Relaxed structures: NbCrC

In NbCrC, every C atom was replaced by Si or Ge. Each began in the structure of NbCrC, and the atoms and the lattice relaxed within its symmetry.

NbCrC (P3m1), relaxed in LDA (Quantum ESPRESSO):
{"group": "P3m1", "cell": {"a": 2.967, "c": 4.503}, "sites": [["C", "1a", 0, 0, 0.9732], ["Cr", "1c", "2/3", "1/3", 0.7645], ["Nb", "1b", "1/3", "2/3", 0.2623]]}

NbCrC (P3m1), relaxed in r2SCAN (GPAW):
{"group": "P3m1", "cell": {"a": 3.006, "c": 4.563}, "sites": [["C", "1a", 0, 0, 0.9746], ["Cr", "1c", "2/3", "1/3", 0.7643], ["Nb", "1b", "1/3", "2/3", 0.2611]]}

NbCrGe (P3m1), unstable to distortion according to a learned potential, relaxed in LDA (Quantum ESPRESSO):
{"group": "P3m1", "cell": {"a": 3.022, "c": 5.687}, "sites": [["Cr", "1c", "2/3", "1/3", 0.6674], ["Ge", "1a", 0, 0, 0.981], ["Nb", "1b", "1/3", "2/3", 0.3516]]}

NbCrGe (P3m1), unstable to distortion according to a learned potential, relaxed in r2SCAN (GPAW):
{"group": "P3m1", "cell": {"a": 3.074, "c": 5.769}, "sites": [["Cr", "1c", "2/3", "1/3", 0.6672], ["Ge", "1a", 0, 0, 0.9815], ["Nb", "1b", "1/3", "2/3", 0.3513]]}
